Relaxed structures from a DFT study of Na on Y's site in YOF (R-3m)

They can include metastable forms and reference structures, such as a clean host or a free molecule. Learned potentials proposed many of the starting structures, and made any amorphous part.

A periodic cell (22 F, 22 O and 22 Y atoms), relaxed in r2SCAN:
66
Lattice="7.5924 -6.5752 0 -7.5924 -2.1917 6.2998 -1.8981 -7.6711 -6.2998" pbc="T T T"
F 0 -8.767 -5.615
Y 3.796 -13.15 -4.565
Y -1.898 -9.863 -4.565
Y 1.898 -9.863 -4.565
O 0 -10.959 -4.008
O 3.796 -10.959 -4.008
O -1.898 -7.671 -4.008
O 1.898 -7.671 -4.008
O 0 -13.15 -2.292
O -5.694 -9.863 -2.292
O -1.898 -9.863 -2.292
O 1.898 -9.863 -2.292
O 5.694 -9.863 -2.292
O -3.796 -6.575 -2.292
O 0 -6.575 -2.292
Y -3.796 -10.959 -1.735
Y 0 -10.959 -1.735
Y 3.796 -10.959 -1.735
Y -5.694 -7.671 -1.735
Y -1.898 -7.671 -1.735
Y 1.898 -7.671 -1.735
Y 5.694 -7.671 -1.735
Y 0 -4.383 -1.735
F -5.694 -12.055 -0.684
F -1.898 -12.055 -0.684
F 1.898 -12.055 -0.684
F -7.592 -8.767 -0.684
F -3.796 -8.767 -0.684
F 0 -8.767 -0.684
F 3.796 -8.767 -0.684
F -1.898 -5.479 -0.684
F 1.898 -5.479 -0.684
F 0 -2.192 -0.684
F -1.898 -14.246 0.684
F -3.796 -10.959 0.684
F 0 -10.959 0.684
F -5.694 -7.671 0.684
F -1.898 -7.671 0.684
F 1.898 -7.671 0.684
F 5.694 -7.671 0.684
F -3.796 -4.383 0.684
F 0 -4.383 0.684
F 3.796 -4.383 0.684
Y -1.898 -12.055 1.735
Y -7.592 -8.767 1.735
Y -3.796 -8.767 1.735
Y 0 -8.767 1.735
Y 3.796 -8.767 1.735
Y -5.694 -5.479 1.735
Y -1.898 -5.479 1.735
Y 1.898 -5.479 1.735
O -1.898 -9.863 2.292
O 1.898 -9.863 2.292
O -7.592 -6.575 2.292
O -3.796 -6.575 2.292
O 0 -6.575 2.292
O 3.796 -6.575 2.292
O -1.898 -3.288 2.292
O -3.796 -8.767 4.008
O 0 -8.767 4.008
O -5.694 -5.479 4.008
O -1.898 -5.479 4.008
Y -3.796 -6.575 4.565
Y 0 -6.575 4.565
Y -5.694 -3.288 4.565
F -1.898 -7.671 5.615

A periodic cell (22 F, 1 Na, 22 O and 21 Y atoms, charge -2), relaxed in r2SCAN:
66
Lattice="7.5924 -6.5752 0 -7.5924 -2.1917 6.2998 -1.8981 -7.6711 -6.2998" pbc="T T T"
F 0.05 -8.793 -5.645
Y 1.925 -9.874 -4.57
Y 3.831 -13.174 -4.515
Y -1.893 -9.839 -4.53
O -1.891 -7.683 -4.149
O 0.043 -10.956 -4.025
O 3.824 -10.949 -4.019
O 1.92 -7.698 -4.034
O 0.006 -13.145 -2.285
O -1.899 -10.012 -2.336
O -5.717 -9.877 -2.311
O 1.913 -9.873 -2.31
O 5.69 -9.846 -2.295
O -3.918 -6.509 -2.316
O 0.13 -6.505 -2.32
Y -3.776 -10.934 -1.755
Y 3.801 -10.991 -1.735
Y -0.014 -10.928 -1.742
Y -5.661 -7.666 -1.731
Na -1.894 -7.674 -1.672
Y 1.87 -7.673 -1.749
Y 5.683 -7.671 -1.737
Y -0.018 -4.416 -1.728
F -5.682 -12.071 -0.703
F -1.898 -12.082 -0.667
F -7.605 -8.778 -0.69
F 3.783 -8.765 -0.685
F -0.008 -2.167 -0.687
F 1.863 -12.042 -0.636
F -3.892 -8.821 -0.644
F 0.083 -8.815 -0.648
F 1.94 -5.46 -0.645
F -1.897 -5.37 -0.631
F -1.895 -14.22 0.67
F -3.778 -10.982 0.677
F -0.031 -10.962 0.701
F -5.72 -7.654 0.709
F 1.901 -7.656 0.694
F 5.647 -7.687 0.664
F -3.844 -4.38 0.696
F 0.034 -4.37 0.701
F 3.83 -4.386 0.684
F -1.906 -7.661 0.794
Y -1.901 -12.054 1.734
Y -3.796 -8.756 1.705
Y 3.776 -8.772 1.727
Y -0.028 -8.748 1.701
Y -5.723 -5.48 1.743
Y -1.899 -5.484 1.707
Y 1.92 -5.467 1.747
Y -7.616 -8.786 1.78
O -1.91 -9.864 2.292
O 1.866 -9.864 2.287
O -7.616 -6.553 2.289
O -3.818 -6.558 2.295
O 0.019 -6.558 2.29
O 3.787 -6.599 2.283
O -1.933 -3.291 2.259
O -3.798 -8.756 4.001
O -0.013 -8.757 3.996
O -5.702 -5.476 4.02
O -1.892 -5.486 3.995
Y -3.794 -6.572 4.56
Y 0.007 -6.566 4.563
Y -5.709 -3.282 4.562
F -1.893 -7.672 5.602

A periodic cell (22 F, 1 Na, 22 O and 21 Y atoms), relaxed in r2SCAN:
66
Lattice="7.5924 -6.5752 0 -7.5924 -2.1917 6.2998 -1.8981 -7.6711 -6.2998" pbc="T T T"
F -0.351 -8.56 -5.365
Y 3.685 -13.09 -4.762
Y -1.961 -9.91 -4.471
Y 1.899 -9.834 -4.543
O 3.782 -10.977 -4.005
O 0.03 -10.94 -4.038
O 1.907 -7.67 -4.045
O -2.242 -7.489 -3.661
O -3.248 -6.891 -2.683
O 0.008 -13.154 -2.271
O -1.899 -10.06 -2.31
O 1.945 -9.858 -2.276
O 5.706 -9.82 -2.323
O 0.141 -6.499 -2.297
Y 0.009 -10.946 -1.756
Y 3.888 -10.891 -1.75
Y 5.71 -7.658 -1.778
Y -3.807 -10.944 -1.725
Y -5.722 -7.79 -1.75
Y 1.89 -7.658 -1.732
Y -0.016 -4.395 -1.704
Na -1.695 -7.795 -1.403
F 2.288 -12.292 -0.988
F -7.548 -8.799 -0.739
F 3.852 -8.767 -0.689
F 0.013 -2.185 -0.703
F -1.917 -12.136 -0.63
F -5.862 -11.944 -0.59
F -3.94 -8.784 -0.644
F 0.102 -8.834 -0.626
F 1.924 -5.435 -0.639
F -1.936 -5.347 -0.628
F 0.125 -11.094 0.565
F 3.791 -4.329 0.627
F -1.881 -14.369 0.68
F -3.794 -10.997 0.675
F -5.797 -7.621 0.721
F 1.935 -7.635 0.691
F 5.748 -7.625 0.673
F -3.905 -4.354 0.677
F 0.003 -4.337 0.734
F -1.901 -7.658 0.788
Y -1.893 -12.059 1.706
Y -3.786 -8.76 1.691
Y 3.766 -8.773 1.712
Y -0.013 -8.724 1.696
Y -1.933 -5.488 1.71
Y 1.885 -5.452 1.742
Y -5.706 -5.476 1.75
Y -7.583 -8.696 1.851
O -1.869 -9.888 2.233
O 1.848 -9.846 2.29
O -3.825 -6.572 2.274
O -7.629 -6.526 2.315
O 0 -6.537 2.291
O 3.798 -6.533 2.304
O -1.967 -3.297 2.257
O -3.829 -2.237 3.949
O -3.789 -8.765 3.984
O -0.027 -8.731 3.989
O -5.704 -5.473 3.983
O -1.945 -5.457 4.024
Y -3.835 -6.571 4.526
Y -0.005 -6.547 4.547
Y -5.751 -3.282 4.539
F -1.925 -7.652 5.546

A periodic cell (22 F, 1 Na, 22 O and 21 Y atoms, charge +2, atomic moments summing to 1.7 μB), relaxed in r2SCAN:
66
Lattice="7.5924 -6.5752 0 -7.5924 -2.1917 6.2998 -1.8981 -7.6711 -6.2998" pbc="T T T"
F -0.404 -8.551 -5.274
Y 3.584 -13.026 -4.885
Y 1.893 -9.82 -4.544
O 0.047 -10.986 -4.046
O 3.757 -11.036 -3.966
O 1.966 -14.161 -3.948
O -2.185 -7.461 -3.372
O -3.149 -6.909 -2.69
O -1.887 -9.97 -2.374
O 0.019 -6.579 -2.386
O -0.02 -13.164 -2.262
O 1.934 -9.802 -2.277
O 5.705 -9.816 -2.337
Y 0.022 -10.938 -1.767
Y 5.724 -7.646 -1.805
Y -3.82 -10.931 -1.736
Y 3.856 -10.762 -1.677
Y -5.811 -7.796 -1.698
Y 1.885 -7.641 -1.746
Y -0.057 -4.405 -1.745
Na -1.662 -7.845 -1.207
F 2.332 -12.289 -1.116
F -1.927 -12.119 -0.653
F -7.576 -8.814 -0.687
F -3.878 -8.727 -0.707
F 1.849 -5.489 -0.726
F -1.995 -5.416 -0.695
F -0.003 -2.219 -0.688
F -5.89 -11.926 -0.566
F 0.14 -8.832 -0.594
F 3.916 -8.691 -0.637
F 0.138 -11.117 0.539
F 3.735 -4.347 0.574
F -3.795 -11.007 0.679
F -5.759 -7.583 0.653
F 1.976 -7.616 0.722
F -0.014 -4.417 0.686
F -3.919 -4.327 0.658
F -1.919 -14.468 0.769
F 5.916 -7.522 0.82
F -1.885 -7.663 0.862
Y -1.891 -12.063 1.7
Y -3.752 -8.766 1.685
Y 3.777 -8.763 1.75
Y -7.465 -8.661 1.706
Y 0.015 -8.729 1.722
Y -1.954 -5.503 1.713
Y -0.031 -2.391 1.708
Y 1.877 -5.49 1.753
Y -5.707 -5.448 1.752
O -1.845 -9.906 2.23
O -5.666 -9.833 2.232
O -1.962 -3.312 2.248
O 1.87 -9.841 2.301
O -3.847 -6.569 2.253
O -7.618 -6.543 2.289
O -0.007 -6.536 2.307
O -3.786 -8.771 3.96
O -0.018 -8.729 4.006
O -5.742 -5.477 3.98
O -1.976 -5.447 4.021
O -3.834 -2.231 3.974
Y -3.872 -6.57 4.483
Y -0.04 -6.538 4.532
Y -5.758 -3.301 4.54
F -1.958 -7.647 5.519

A periodic cell (22 F, 1 Na, 22 O and 21 Y atoms, charge -1, atomic moments summing to 0.8 μB), relaxed in r2SCAN:
66
Lattice="7.5924 -6.5752 0 -7.5924 -2.1917 6.2998 -1.8981 -7.6711 -6.2998" pbc="T T T"
F -0.039 -8.746 -5.605
Y 1.917 -9.859 -4.575
Y 3.743 -13.123 -4.542
Y -1.897 -9.941 -4.545
O -1.895 -7.681 -4.065
O 0.043 -10.962 -4.029
O 3.813 -10.939 -4.035
O 1.929 -7.689 -4.042
O -1.897 -9.967 -2.358
O -3.866 -6.533 -2.356
O 0.088 -6.53 -2.357
O 0.011 -13.145 -2.291
O -5.709 -9.877 -2.315
O 1.926 -9.867 -2.306
O 5.69 -9.852 -2.306
Y 3.821 -10.985 -1.74
Y -3.791 -10.932 -1.748
Y 0.008 -10.931 -1.739
Y -5.661 -7.676 -1.74
Y 1.874 -7.678 -1.745
Y 5.688 -7.665 -1.741
Y -0.025 -4.409 -1.738
Na -1.887 -7.677 -1.496
F -1.891 -12.083 -0.673
F 1.891 -12.054 -0.676
F -5.717 -12.046 -0.679
F -7.581 -8.766 -0.698
F -3.876 -8.802 -0.655
F 0.066 -8.803 -0.663
F 3.812 -8.756 -0.676
F 1.909 -5.47 -0.671
F -0.012 -2.193 -0.691
F -1.895 -5.39 -0.643
F -1.89 -14.305 0.697
F -3.776 -10.977 0.664
F -0.01 -10.963 0.682
F 1.902 -7.661 0.682
F -5.707 -7.647 0.702
F 5.727 -7.647 0.698
F -3.838 -4.38 0.683
F 0.029 -4.385 0.699
F 3.809 -4.386 0.678
F -1.9 -7.666 0.79
Y -1.897 -12.045 1.723
Y -3.778 -8.755 1.705
Y 3.781 -8.775 1.721
Y -0.021 -8.75 1.704
Y -5.709 -5.465 1.734
Y -1.909 -5.497 1.712
Y 1.903 -5.482 1.741
Y -7.528 -8.733 1.761
O -1.901 -9.87 2.292
O 1.875 -9.854 2.287
O -3.819 -6.56 2.294
O 0.011 -6.561 2.298
O 3.78 -6.597 2.275
O -7.606 -6.546 2.278
O -1.931 -3.301 2.256
O -3.799 -8.763 4
O -0.011 -8.756 4.005
O -5.709 -5.473 4.01
O -1.906 -5.475 4.007
Y -3.808 -6.573 4.554
Y 0.004 -6.561 4.561
Y -5.712 -3.281 4.559
F -1.905 -7.664 5.601

A periodic cell (22 F, 1 Na, 22 O and 21 Y atoms, charge +1, atomic moments summing to 0.9 μB), relaxed in r2SCAN:
66
Lattice="7.5924 -6.5752 0 -7.5924 -2.1917 6.2998 -1.8981 -7.6711 -6.2998" pbc="T T T"
F -0.386 -8.554 -5.294
Y 3.638 -13.056 -4.816
Y -1.937 -10.031 -4.546
Y 1.901 -9.831 -4.54
O 0.045 -10.978 -4.052
O 3.774 -11.01 -3.963
O 1.944 -14.183 -3.948
O -2.268 -7.471 -3.557
O -3.183 -6.922 -2.7
O -1.899 -10.031 -2.36
O 0.1 -6.521 -2.353
O -0.017 -13.164 -2.258
O 1.923 -9.813 -2.277
O 5.708 -9.807 -2.324
Y -0.005 -10.935 -1.767
Y 5.72 -7.645 -1.786
Y -3.803 -10.939 -1.735
Y 3.853 -10.774 -1.692
Y -5.805 -7.803 -1.696
Y 1.879 -7.625 -1.744
Y -0.034 -4.413 -1.731
Na -1.662 -7.816 -1.341
F 2.345 -12.307 -1.084
F -7.573 -8.817 -0.69
F -3.915 -8.752 -0.685
F 3.872 -8.708 -0.662
F 1.903 -5.456 -0.664
F -1.986 -5.373 -0.675
F 0.015 -2.208 -0.682
F -1.926 -12.13 -0.635
F -5.882 -11.944 -0.572
F 0.12 -8.828 -0.606
F 0.142 -11.108 0.54
F 3.779 -4.341 0.61
F -1.896 -14.406 0.735
F -3.792 -11.006 0.675
F -5.778 -7.592 0.681
F 1.959 -7.623 0.717
F 5.815 -7.59 0.74
F -0.01 -4.397 0.706
F -3.927 -4.329 0.663
F -1.89 -7.659 0.803
Y -1.892 -12.062 1.708
Y -3.755 -8.762 1.682
Y 3.774 -8.764 1.741
Y 0.001 -8.726 1.706
Y -1.945 -5.506 1.705
Y -7.489 -8.67 1.781
Y -5.706 -5.455 1.756
Y 1.888 -5.481 1.753
O -1.852 -9.894 2.229
O -5.658 -9.845 2.229
O -1.974 -3.317 2.245
O 1.856 -9.842 2.301
O -3.835 -6.568 2.259
O -7.622 -6.522 2.296
O -0.005 -6.541 2.301
O -3.779 -8.761 3.968
O -0.02 -8.731 4.004
O -5.721 -5.477 3.982
O -1.961 -5.456 4.021
O -3.837 -2.239 3.969
Y -3.853 -6.569 4.507
Y -0.033 -6.543 4.543
Y -5.756 -3.299 4.543
F -1.937 -7.648 5.545

A periodic cell (44 F, 1 Na, 44 O and 43 Y atoms, charge -2), relaxed in r2SCAN:
132
Lattice="-1.8981 -1.0959 12.5995 -11.3886 2.1917 -6.2998 3.7962 -10.9587 -6.2998" pbc="T T T"
O -7.59 -8.771 -10.458
O -5.568 -7.602 -8.624
O -7.589 -4.37 -8.6
Na -7.591 -8.771 -7.954
Y -3.835 -8.765 -8.034
Y -5.709 -5.521 -8.032
F -1.89 -9.873 -6.975
F -9.482 -3.284 -6.97
F -3.76 -6.556 -6.936
F -7.588 -6.476 -6.936
F 0.001 -8.766 -5.605
F -3.77 -8.749 -5.588
F -9.521 -5.472 -5.586
F -5.661 -5.472 -5.586
F -1.875 -5.472 -5.587
F -7.571 -2.203 -5.622
F -9.439 1.07 -5.641
F -7.593 -8.767 -5.508
Y -5.709 -9.851 -4.596
Y -1.887 -9.869 -4.558
Y -7.593 -6.598 -4.595
Y -3.781 -6.576 -4.553
Y -9.493 -3.278 -4.562
Y -5.687 -3.297 -4.569
Y -7.579 -0.005 -4.574
Y 1.928 -9.885 -4.515
Y 0.017 -6.586 -4.543
O -5.672 -7.66 -3.995
O -1.886 -7.671 -3.989
O 1.912 -7.649 -4.016
O -7.593 -4.387 -4.018
O -3.782 -4.381 -3.993
O -9.454 -1.099 -4.032
O -5.674 -1.108 -4.015
O -5.687 -9.864 -2.297
O -1.897 -9.864 -2.285
O 1.775 -9.8 -2.32
O -7.595 -6.576 -2.298
O -3.788 -6.576 -2.275
O 0.005 -6.579 -2.27
O -9.494 -3.285 -2.297
O -5.697 -3.297 -2.299
O -1.891 -3.29 -2.28
O -11.389 -0.144 -2.329
O -7.57 -0.01 -2.31
O -3.794 -0.003 -2.289
Y -9.492 -7.673 -1.726
Y -5.7 -7.676 -1.732
Y -1.885 -7.681 -1.719
Y 1.92 -7.717 -1.727
Y -7.601 -4.381 -1.748
Y -3.795 -4.383 -1.728
Y 0.01 -4.39 -1.712
Y -9.512 -1.06 -1.741
Y -5.699 -1.098 -1.741
Y -1.889 -1.092 -1.725
F -7.591 -8.767 -0.699
F -3.797 -8.771 -0.682
F -9.493 -5.459 -0.702
F -5.703 -5.483 -0.695
F -1.898 -5.479 -0.675
F -7.589 -2.195 -0.692
F -3.814 -2.208 -0.703
F 0.004 -2.186 -0.694
F -0.035 -8.755 -0.637
F -9.404 1.048 -0.645
F -0.024 -10.942 0.714
F -5.693 -7.67 0.686
F -1.92 -7.663 0.704
F -9.491 -7.625 0.661
F -7.595 -4.373 0.666
F -3.815 -4.401 0.673
F -0.002 -4.386 0.692
F -9.492 -1.119 0.704
F -5.709 -1.107 0.674
F -1.945 -1.121 0.659
Y -3.81 -8.77 1.748
Y -0.014 -8.76 1.748
Y -9.49 -5.479 1.733
Y -5.71 -5.493 1.739
Y -1.908 -5.468 1.748
Y -11.385 -2.198 1.745
Y -7.594 -2.192 1.727
Y -3.807 -2.199 1.73
Y -7.619 -8.786 1.78
Y 0 -2.162 1.778
O -5.67 -9.889 2.273
O -1.91 -9.861 2.31
O 1.875 -9.85 2.304
O -3.803 -6.574 2.301
O -0.013 -6.567 2.302
O -7.605 -6.548 2.275
O -9.486 -3.284 2.295
O -5.71 -3.303 2.283
O -1.935 -3.295 2.27
O -11.383 -0.021 2.303
O -7.592 0 2.286
O -3.819 -0.029 2.276
O -3.796 -8.763 4.021
O -0.012 -8.757 4.023
O -5.693 -5.483 4.012
O -1.904 -5.478 4.018
O -11.38 -2.2 4.024
O -7.583 -2.196 4.001
O -3.814 -2.209 3.993
Y -1.905 -9.866 4.582
Y -3.803 -6.573 4.576
Y -0.005 -6.558 4.572
Y -9.479 -3.3 4.568
Y -5.689 -3.295 4.563
Y -1.875 -3.253 4.564
Y -11.383 0.002 4.574
Y -7.583 -0.004 4.558
Y -3.756 -0.005 4.567
F 0.002 -10.96 5.601
F -1.901 -7.67 5.629
F -7.582 -4.382 5.622
F -3.801 -4.389 5.633
F -9.46 -1.107 5.598
F -5.694 -1.111 5.622
F 0.002 -4.414 5.655
F -1.988 -1.151 5.661
F -0.004 -6.577 6.992
F -5.683 -3.296 6.993
F -1.89 -3.319 7.015
F -7.569 -0.004 6.976
Y -3.782 -4.383 8.046
Y -5.684 -1.096 8.037
Y -1.876 -1.083 8.007
O -1.889 -5.488 8.618
O -3.788 -2.193 8.595
O -1.891 -1.095 10.302

A periodic cell (44 F, 1 Na, 44 O and 43 Y atoms), relaxed in r2SCAN:
132
Lattice="-1.8981 -1.0959 12.5995 -11.3886 2.1917 -6.2998 3.7962 -10.9587 -6.2998" pbc="T T T"
O -7.929 -8.589 -9.987
O -5.557 -7.604 -8.613
O -7.574 -4.345 -8.612
Y -3.813 -8.773 -8.023
Y -5.695 -5.51 -8.013
Na -7.388 -8.895 -7.705
F -1.896 -9.875 -6.979
F -9.471 -3.301 -6.983
F -3.758 -6.553 -6.94
F -7.633 -6.478 -6.944
F -0.052 -8.737 -5.651
F -3.77 -8.745 -5.585
F -9.569 -5.461 -5.608
F -5.676 -5.48 -5.601
F -1.874 -5.473 -5.595
F -7.577 -2.193 -5.627
F -7.584 -8.778 -5.491
F -9.816 1.274 -5.396
Y 1.777 -9.801 -4.765
Y -5.709 -9.856 -4.571
Y -7.588 -6.593 -4.589
Y -3.791 -6.571 -4.56
Y -5.697 -3.297 -4.564
Y -1.933 -9.86 -4.55
Y -0.011 -6.552 -4.542
Y -9.494 -3.291 -4.55
Y -7.589 -0.016 -4.542
O -5.678 -7.658 -3.992
O -1.882 -7.671 -3.992
O 1.87 -7.699 -3.985
O -7.6 -4.388 -4.019
O -3.793 -4.381 -4.001
O -9.476 -1.101 -4.032
O -5.698 -1.104 -4.007
O 2.452 -10.194 -2.699
O -5.698 -9.865 -2.291
O -1.902 -9.877 -2.254
O -7.595 -6.573 -2.295
O -3.774 -6.578 -2.279
O 0.022 -6.575 -2.251
O -9.491 -3.299 -2.283
O -5.695 -3.293 -2.287
O -1.902 -3.291 -2.285
O -11.392 -0.172 -2.305
O -7.582 -0.012 -2.298
O -3.803 -0.006 -2.301
Y -9.475 -7.669 -1.751
Y -1.895 -1.106 -1.758
Y -5.701 -7.673 -1.734
Y -1.888 -7.671 -1.747
Y 1.994 -7.606 -1.735
Y -7.595 -4.386 -1.739
Y -3.799 -4.387 -1.732
Y -0.001 -4.372 -1.713
Y -9.499 -1.09 -1.719
Y -5.702 -1.098 -1.733
F 0.374 -8.993 -0.983
F -7.574 -8.776 -0.701
F -3.815 -8.746 -0.664
F -9.503 -5.509 -0.67
F -5.697 -5.493 -0.691
F -1.9 -5.482 -0.662
F -7.585 -2.191 -0.671
F -3.784 -2.182 -0.677
F 0.007 -2.201 -0.695
F -9.377 1.027 -0.62
F -1.755 -7.764 0.588
F -0.063 -10.909 0.697
F -9.499 -7.751 0.685
F -5.738 -7.665 0.722
F -7.604 -4.382 0.669
F -3.828 -4.38 0.678
F -0.003 -4.369 0.714
F -9.507 -1.122 0.716
F -5.69 -1.09 0.698
F -1.856 -1.06 0.682
Y -3.811 -8.787 1.724
Y -9.491 -5.463 1.726
Y -5.701 -5.479 1.728
Y -1.901 -5.484 1.738
Y -11.392 -2.194 1.749
Y -7.613 -2.185 1.735
Y -3.822 -2.206 1.719
Y 0.012 -8.774 1.767
Y -7.578 -8.707 1.831
Y -0.052 -2.245 1.838
O -5.685 -9.89 2.251
O -1.922 -9.858 2.296
O 1.891 -9.857 2.293
O -3.772 -6.598 2.251
O -0.018 -6.569 2.31
O -7.616 -6.53 2.285
O -9.491 -3.291 2.294
O -5.727 -3.288 2.289
O -1.955 -3.306 2.271
O -11.403 -0.015 2.319
O -7.595 0.001 2.298
O -3.804 0.029 2.31
O -3.815 -8.765 4
O -0.006 -8.765 4.003
O -5.686 -5.499 3.991
O -1.911 -5.48 4.014
O -11.384 -2.196 4.024
O -7.619 -2.17 4.041
O -3.824 -2.244 3.969
Y -1.933 -9.855 4.531
Y -3.799 -6.583 4.562
Y -0.012 -6.567 4.574
Y -9.492 -3.271 4.577
Y -5.715 -3.32 4.564
Y -1.89 -3.289 4.588
Y -3.816 -0.128 4.558
Y -11.419 0.016 4.564
Y -7.609 0.015 4.575
F -0.033 -10.943 5.547
F -1.902 -7.672 5.612
F -7.585 -4.392 5.613
F -3.821 -4.39 5.628
F -5.654 -1.127 5.587
F -0.005 -4.443 5.666
F -2.019 -1.115 5.652
F -9.614 -1.019 5.702
F -0.012 -6.61 7.017
F -5.706 -3.288 6.989
F -1.895 -3.309 6.996
F -7.563 -0.03 6.957
Y -3.797 -4.384 8.034
Y -5.697 -1.101 8.035
Y -1.888 -1.087 8.006
O -1.901 -5.48 8.62
O -3.797 -2.191 8.577
O -1.915 -1.086 10.305

A periodic cell (44 F, 1 Na, 44 O and 43 Y atoms, charge +2, atomic moments summing to 1.7 μB), relaxed in r2SCAN:
132
Lattice="-1.8981 -1.0959 12.5995 -11.3886 2.1917 -6.2998 3.7962 -10.9587 -6.2998" pbc="T T T"
O -7.834 -8.55 -9.679
O -5.655 -7.678 -8.696
O -7.564 -4.333 -8.613
Y -3.786 -8.795 -8.033
Y -5.71 -5.491 -8.032
Na -7.345 -8.928 -7.508
F -1.897 -9.869 -6.989
F -3.828 -6.598 -7.023
F -7.663 -6.533 -7.007
F -9.449 -3.256 -6.969
F -0.059 -8.73 -5.678
F -3.74 -8.74 -5.587
F -9.559 -5.453 -5.62
F -5.689 -5.491 -5.632
F -1.902 -5.491 -5.628
F -7.545 -2.187 -5.624
F -7.567 -8.769 -5.423
F -9.851 1.303 -5.306
Y 1.7 -9.744 -4.861
Y -5.684 -9.859 -4.559
Y -7.565 -6.587 -4.58
Y -3.782 -6.565 -4.578
Y -0.015 -6.53 -4.552
Y -5.677 -3.293 -4.562
Y -1.938 -9.856 -4.539
Y -9.455 -3.319 -4.526
Y -7.552 -0.027 -4.545
O -5.653 -7.65 -4.003
O -1.858 -7.67 -3.998
O -7.572 -4.391 -4.005
O -3.785 -4.38 -4.013
O -9.446 -1.141 -4.028
O -5.68 -1.101 -3.996
O 1.875 -7.751 -3.949
O 2.583 -10.192 -2.704
O -11.362 -0.056 -2.377
O -5.694 -9.858 -2.295
O -1.923 -9.878 -2.251
O -7.576 -6.577 -2.296
O -3.755 -6.567 -2.299
O 0.025 -6.53 -2.261
O -5.661 -3.277 -2.267
O -1.891 -3.272 -2.307
O -7.567 -0.007 -2.307
O -3.785 0.003 -2.3
O -9.464 -3.306 -2.248
Y -9.458 -7.664 -1.766
Y -5.667 -7.656 -1.76
Y -1.886 -7.655 -1.757
Y -1.88 -1.096 -1.786
Y 1.966 -7.489 -1.674
Y -7.56 -4.388 -1.721
Y -3.775 -4.381 -1.736
Y -0.006 -4.347 -1.747
Y -9.459 -1.087 -1.717
Y -5.671 -1.093 -1.721
F 0.438 -9.009 -1.09
F -7.549 -8.778 -0.688
F -3.798 -8.737 -0.673
F -5.673 -5.483 -0.697
F -1.9 -5.471 -0.669
F -7.551 -2.164 -0.663
F 0.022 -2.206 -0.685
F -9.481 -5.572 -0.627
F -3.688 -2.125 -0.62
F -9.337 1.026 -0.609
F -1.716 -7.763 0.574
F -0.05 -10.893 0.676
F -5.676 -7.637 0.688
F -7.587 -4.374 0.677
F -3.814 -4.359 0.685
F 0.017 -4.415 0.691
F -9.493 -1.125 0.706
F -5.632 -1.063 0.731
F -9.496 -7.901 0.787
F -1.67 -0.956 0.826
Y -3.759 -8.777 1.707
Y -7.422 -8.666 1.685
Y -9.468 -5.451 1.735
Y -1.89 -5.502 1.735
Y -5.669 -5.447 1.721
Y 0.006 -2.384 1.723
Y -11.378 -2.185 1.726
Y -7.6 -2.178 1.736
Y -3.803 -2.205 1.744
Y 0.028 -8.764 1.789
O -5.64 -9.868 2.244
O -3.755 -6.594 2.249
O -1.898 -9.855 2.288
O 1.899 -9.846 2.297
O 0.006 -6.566 2.327
O -7.583 -6.538 2.27
O -9.478 -3.289 2.29
O -5.705 -3.273 2.298
O -1.925 -3.315 2.264
O -11.393 -0.017 2.302
O -7.584 0.003 2.3
O -3.728 0.074 2.362
O -3.806 -8.763 3.991
O 0.006 -8.762 4.014
O -5.689 -5.502 3.985
O -1.898 -5.466 4.013
O -11.382 -2.191 3.999
O -7.614 -2.163 4.041
O -3.817 -2.236 3.987
Y -1.934 -9.841 4.509
Y -11.405 0.014 4.527
Y -3.79 -6.578 4.555
Y -0.003 -6.563 4.585
Y -5.72 -3.332 4.572
Y -1.889 -3.269 4.57
Y -9.479 -3.247 4.574
Y -3.917 -0.135 4.626
Y -7.624 0.019 4.584
F -0.034 -10.94 5.539
F -1.892 -7.662 5.613
F -7.578 -4.405 5.602
F -3.807 -4.385 5.611
F 0.006 -4.378 5.613
F -5.683 -1.139 5.609
F -1.958 -1.019 5.576
F -9.637 -1.006 5.714
F 0.01 -6.614 7.019
F -5.699 -3.289 6.986
F -1.891 -3.26 6.956
F -7.56 -0.027 6.96
Y -3.8 -4.372 8.008
Y -5.693 -1.102 8.04
Y -1.879 -1.08 8.001
O -1.904 -5.465 8.577
O -3.786 -2.176 8.568
O -1.896 -1.081 10.297
